Relaxed structures: CoB

Biaxial strain was applied to CoB in the (010) plane. Positive strain is tensile. The atoms and the rest of the lattice relaxed, so that the only stress is the imposed one.

CoB (Pnma), relaxed in BLYP (VASP):
{"group": "Pnma", "cell": {"a": 5.309, "b": 3.078, "c": 3.942}, "sites": [["B", "4c", 0.0298, 0.25, 0.6194], ["Co", "4c", 0.1765, 0.25, 0.1237]]}

CoB (Pnma), relaxed in HSEsol (our DFT code):
{"group": "Pnma", "cell": {"a": 5.0, "b": 3.039, "c": 3.831}, "sites": [["B", "4c", 0.0324, 0.25, 0.6279], ["Co", "4c", 0.1775, 0.25, 0.129]]}

CoB (Pnma), -3% biaxial strain in the (010) plane, relaxed in r2SCAN (our DFT code):
{"group": "Pnma", "cell": {"a": 4.96, "b": 3.13, "c": 3.765}, "sites": [["B", "4c", 0.0325, 0.25, 0.6282], ["Co", "4c", 0.1774, 0.25, 0.1287]]}

CoB (Pnma), -3% biaxial strain in the (010) plane, relaxed in PBEsol (our DFT code):
{"group": "Pnma", "cell": {"a": 4.926, "b": 3.139, "c": 3.766}, "sites": [["B", "4c", 0.0329, 0.25, 0.6296], ["Co", "4c", 0.177, 0.25, 0.1298]]}

CoB (Pnma), -3% biaxial strain in the (010) plane, relaxed in BLYP (VASP):
{"group": "Pnma", "cell": {"a": 5.15, "b": 3.169, "c": 3.823}, "sites": [["B", "4c", 0.0302, 0.25, 0.6228], ["Co", "4c", 0.1767, 0.25, 0.1241]]}

CoB (Pnma), -3% biaxial strain in the (010) plane, relaxed in r2SCAN+rVV10 (our DFT code):
{"group": "Pnma", "cell": {"a": 4.947, "b": 3.126, "c": 3.76}, "sites": [["B", "4c", 0.0327, 0.25, 0.6287], ["Co", "4c", 0.1773, 0.25, 0.1289]]}

CoB (Pnma), -3% biaxial strain in the (010) plane, relaxed in TM (VASP):
{"group": "Pnma", "cell": {"a": 4.951, "b": 3.124, "c": 3.776}, "sites": [["B", "4c", 0.0332, 0.25, 0.6288], ["Co", "4c", 0.177, 0.25, 0.1292]]}

CoB (Pnma), -3% biaxial strain in the (010) plane, relaxed in HSE06 (our DFT code):
{"group": "Pnma", "cell": {"a": 4.898, "b": 3.134, "c": 3.737}, "sites": [["B", "4c", 0.0327, 0.25, 0.6294], ["Co", "4c", 0.1783, 0.25, 0.129]]}

CoB (Pnma), -3% biaxial strain in the (010) plane, relaxed in HSEsol (our DFT code):
{"group": "Pnma", "cell": {"a": 4.85, "b": 3.124, "c": 3.716}, "sites": [["B", "4c", 0.033, 0.25, 0.6309], ["Co", "4c", 0.1781, 0.25, 0.1299]]}

CoB (Pnma), -1.5% biaxial strain in the (010) plane, relaxed in r2SCAN (our DFT code):
{"group": "Pnma", "cell": {"a": 5.037, "b": 3.086, "c": 3.823}, "sites": [["B", "4c", 0.0324, 0.25, 0.6265], ["Co", "4c", 0.1772, 0.25, 0.128]]}

CoB (Pnma), -1.5% biaxial strain in the (010) plane, relaxed in PBEsol (our DFT code):
{"group": "Pnma", "cell": {"a": 5.002, "b": 3.094, "c": 3.824}, "sites": [["B", "4c", 0.0328, 0.25, 0.6278], ["Co", "4c", 0.1768, 0.25, 0.129]]}

CoB (Pnma), -1.5% biaxial strain in the (010) plane, relaxed in BLYP (VASP):
{"group": "Pnma", "cell": {"a": 5.23, "b": 3.122, "c": 3.882}, "sites": [["B", "4c", 0.03, 0.25, 0.621], ["Co", "4c", 0.1765, 0.25, 0.1237]]}

CoB (Pnma), -1.5% biaxial strain in the (010) plane, relaxed in r2SCAN+rVV10 (our DFT code):
{"group": "Pnma", "cell": {"a": 5.023, "b": 3.083, "c": 3.818}, "sites": [["B", "4c", 0.0326, 0.25, 0.6269], ["Co", "4c", 0.1771, 0.25, 0.1281]]}

CoB (Pnma), -1.5% biaxial strain in the (010) plane, relaxed in TM (VASP):
{"group": "Pnma", "cell": {"a": 5.027, "b": 3.08, "c": 3.834}, "sites": [["B", "4c", 0.0331, 0.25, 0.6269], ["Co", "4c", 0.1768, 0.25, 0.1282]]}

CoB (Pnma), -1.5% biaxial strain in the (010) plane, relaxed in HSE06 (our DFT code):
{"group": "Pnma", "cell": {"a": 4.974, "b": 3.09, "c": 3.795}, "sites": [["B", "4c", 0.0324, 0.25, 0.6276], ["Co", "4c", 0.178, 0.25, 0.1285]]}

CoB (Pnma), -1.5% biaxial strain in the (010) plane, relaxed in HSEsol (our DFT code):
{"group": "Pnma", "cell": {"a": 4.925, "b": 3.081, "c": 3.774}, "sites": [["B", "4c", 0.0327, 0.25, 0.6292], ["Co", "4c", 0.1777, 0.25, 0.1292]]}

CoB (Pnma), +1.5% biaxial strain in the (010) plane, relaxed in r2SCAN (our DFT code):
{"group": "Pnma", "cell": {"a": 5.19, "b": 3.004, "c": 3.94}, "sites": [["B", "4c", 0.0321, 0.25, 0.6241], ["Co", "4c", 0.1773, 0.25, 0.1274]]}

CoB (Pnma), +1.5% biaxial strain in the (010) plane, relaxed in PBEsol (our DFT code):
{"group": "Pnma", "cell": {"a": 5.155, "b": 3.009, "c": 3.94}, "sites": [["B", "4c", 0.0324, 0.25, 0.6252], ["Co", "4c", 0.1768, 0.25, 0.1283]]}

CoB (Pnma), +1.5% biaxial strain in the (010) plane, relaxed in BLYP (VASP):
{"group": "Pnma", "cell": {"a": 5.389, "b": 3.037, "c": 4.001}, "sites": [["B", "4c", 0.0293, 0.25, 0.6182], ["Co", "4c", 0.1762, 0.25, 0.1245]]}

CoB (Pnma), +1.5% biaxial strain in the (010) plane, relaxed in r2SCAN+rVV10 (our DFT code):
{"group": "Pnma", "cell": {"a": 5.176, "b": 3.001, "c": 3.934}, "sites": [["B", "4c", 0.0323, 0.25, 0.6246], ["Co", "4c", 0.1772, 0.25, 0.1274]]}

CoB (Pnma), +1.5% biaxial strain in the (010) plane, relaxed in TM (VASP):
{"group": "Pnma", "cell": {"a": 5.18, "b": 2.995, "c": 3.951}, "sites": [["B", "4c", 0.0328, 0.25, 0.6244], ["Co", "4c", 0.177, 0.25, 0.1269]]}

CoB (Pnma), +1.5% biaxial strain in the (010) plane, relaxed in HSE06 (our DFT code):
{"group": "Pnma", "cell": {"a": 5.126, "b": 3.011, "c": 3.911}, "sites": [["B", "4c", 0.0317, 0.25, 0.6253], ["Co", "4c", 0.1775, 0.25, 0.1287]]}

CoB (Pnma), +1.5% biaxial strain in the (010) plane, relaxed in HSEsol (our DFT code):
{"group": "Pnma", "cell": {"a": 5.075, "b": 3.0, "c": 3.889}, "sites": [["B", "4c", 0.0321, 0.25, 0.6269], ["Co", "4c", 0.1773, 0.25, 0.1291]]}

CoB (Pnma), +3% biaxial strain in the (010) plane, relaxed in r2SCAN (our DFT code):
{"group": "Pnma", "cell": {"a": 5.267, "b": 2.965, "c": 3.998}, "sites": [["B", "4c", 0.032, 0.25, 0.6234], ["Co", "4c", 0.1775, 0.25, 0.1275]]}

CoB (Pnma), +3% biaxial strain in the (010) plane, relaxed in PBEsol (our DFT code):
{"group": "Pnma", "cell": {"a": 5.231, "b": 2.967, "c": 3.998}, "sites": [["B", "4c", 0.0323, 0.25, 0.6245], ["Co", "4c", 0.1771, 0.25, 0.1282]]}

CoB (Pnma), +3% biaxial strain in the (010) plane, relaxed in BLYP (VASP):
{"group": "Pnma", "cell": {"a": 5.469, "b": 2.998, "c": 4.06}, "sites": [["B", "4c", 0.0287, 0.25, 0.6173], ["Co", "4c", 0.1757, 0.25, 0.1262]]}

CoB (Pnma), +3% biaxial strain in the (010) plane, relaxed in r2SCAN+rVV10 (our DFT code):
{"group": "Pnma", "cell": {"a": 5.253, "b": 2.961, "c": 3.992}, "sites": [["B", "4c", 0.0322, 0.25, 0.6239], ["Co", "4c", 0.1774, 0.25, 0.1274]]}

CoB (Pnma), +3% biaxial strain in the (010) plane, relaxed in TM (VASP):
{"group": "Pnma", "cell": {"a": 5.257, "b": 2.955, "c": 4.009}, "sites": [["B", "4c", 0.0327, 0.25, 0.6237], ["Co", "4c", 0.1772, 0.25, 0.1266]]}

CoB (Pnma), +3% biaxial strain in the (010) plane, relaxed in HSE06 (our DFT code):
{"group": "Pnma", "cell": {"a": 5.201, "b": 2.974, "c": 3.969}, "sites": [["B", "4c", 0.0313, 0.25, 0.6246], ["Co", "4c", 0.1773, 0.25, 0.1294]]}

CoB (Pnma), +3% biaxial strain in the (010) plane, relaxed in HSEsol (our DFT code):
{"group": "Pnma", "cell": {"a": 5.15, "b": 2.962, "c": 3.946}, "sites": [["B", "4c", 0.0317, 0.25, 0.6263], ["Co", "4c", 0.1771, 0.25, 0.1296]]}

CoB (Pnma), +3% biaxial strain in the (010) plane, relaxed in LDA (CP2K):
{"group": "Pnma", "cell": {"a": 5.197, "b": 2.938, "c": 3.965}, "sites": [["B", "4c", 0.0323, 0.25, 0.6243], ["Co", "4c", 0.1771, 0.25, 0.1276]]}

CoB (Pnma), +3% biaxial strain in the (010) plane, other dimensions held, relaxed in r2SCAN (our DFT code):
{"group": "Pnma", "cell": {"a": 5.267, "b": 3.045, "c": 3.998}, "sites": [["B", "4c", 0.0315, 0.25, 0.6225], ["Co", "4c", 0.1777, 0.25, 0.1278]]}

CoB (Pnma), +3% biaxial strain in the (010) plane, other dimensions held, relaxed in PBEsol (our DFT code):
{"group": "Pnma", "cell": {"a": 5.231, "b": 3.051, "c": 3.998}, "sites": [["B", "4c", 0.0318, 0.25, 0.6237], ["Co", "4c", 0.1771, 0.25, 0.1287]]}

CoB (Pnma), +3% biaxial strain in the (010) plane, other dimensions held, relaxed in BLYP (VASP):
{"group": "Pnma", "cell": {"a": 5.469, "b": 3.078, "c": 4.06}, "sites": [["B", "4c", 0.0279, 0.25, 0.6157], ["Co", "4c", 0.1759, 0.25, 0.1257]]}

CoB (Pnma), +3% biaxial strain in the (010) plane, other dimensions held, relaxed in r2SCAN+rVV10 (our DFT code):
{"group": "Pnma", "cell": {"a": 5.253, "b": 3.041, "c": 3.992}, "sites": [["B", "4c", 0.0317, 0.25, 0.623], ["Co", "4c", 0.1776, 0.25, 0.1278]]}

CoB (Pnma), +3% biaxial strain in the (010) plane, other dimensions held, relaxed in TM (VASP):
{"group": "Pnma", "cell": {"a": 5.257, "b": 3.037, "c": 4.009}, "sites": [["B", "4c", 0.0323, 0.25, 0.6229], ["Co", "4c", 0.1773, 0.25, 0.1272]]}

CoB (Pnma), +3% biaxial strain in the (010) plane, other dimensions held, relaxed in HSE06 (our DFT code):
{"group": "Pnma", "cell": {"a": 5.201, "b": 3.049, "c": 3.969}, "sites": [["B", "4c", 0.031, 0.25, 0.6235], ["Co", "4c", 0.178, 0.25, 0.1291]]}

CoB (Pnma), +3% biaxial strain in the (010) plane, other dimensions held, relaxed in HSEsol (our DFT code):
{"group": "Pnma", "cell": {"a": 5.15, "b": 3.04, "c": 3.946}, "sites": [["B", "4c", 0.0315, 0.25, 0.6254], ["Co", "4c", 0.1778, 0.25, 0.1295]]}
